Relaxed structures: BeSe

In strained BeSe, one Se atom in 18 was replaced by As or Bi. All runs used one cell of 36 atoms, in which the atoms and the lattice normal to the strained plane relaxed.

As substituting for Se in BeSe (P63mc), under -3% of biaxial strain in the (0001) plane, 1 in 18, relaxed in PBEsol (VASP):
{"group": "R3m", "cell": {"a": 10.532, "c": 18.178}, "sites": [["As", "3a", 0, 0, 0.934], ["Be", "3a", 0, 0, 0.0538], ["Be", "3a", 0, 0, 0.3879], ["Be", "3a", 0, 0, 0.7207], ["Be", "9b", 0.2198, 0.1099, 0.8862], ["Be", "9b", 0.2219, 0.4437, 0.8881], ["Be", "9b", 0.2221, 0.4442, 0.2208], ["Be", "18c", 0.0012, 0.334, 0.7209], ["Se", "3a", 0, 0, 0.2655], ["Se", "3a", 0, 0, 0.5982], ["Se", "9b", 0.2219, 0.4439, 0.431], ["Se", "9b", 0.2221, 0.4442, 0.0985], ["Se", "9b", 0.2222, 0.4444, 0.7663], ["Se", "18c", 0.0011, 0.334, 0.5986]]}

Bi substituting for Se in BeSe (P63mc), under -3% of biaxial strain in the (0001) plane, 1 in 18, spin-polarized, relaxed in PBEsol (VASP):
{"group": "R3m", "cell": {"a": 10.532, "c": 18.359}, "sites": [["Be", "3a", 0, 0, 0.0659], ["Be", "3a", 0, 0, 0.3876], ["Be", "3a", 0, 0, 0.7205], ["Be", "9b", 0.2139, 0.4278, 0.5477], ["Be", "9b", 0.2213, 0.4427, 0.8893], ["Be", "9b", 0.2222, 0.4444, 0.2204], ["Be", "18c", 0.002, 0.3352, 0.7206], ["Bi", "3a", 0, 0, 0.936], ["Se", "3a", 0, 0, 0.2658], ["Se", "3a", 0, 0, 0.598], ["Se", "9b", 0.2205, 0.441, 0.769], ["Se", "9b", 0.2211, 0.4421, 0.4286], ["Se", "9b", 0.222, 0.4441, 0.0983], ["Se", "18c", 0.0012, 0.3342, 0.2654]]}
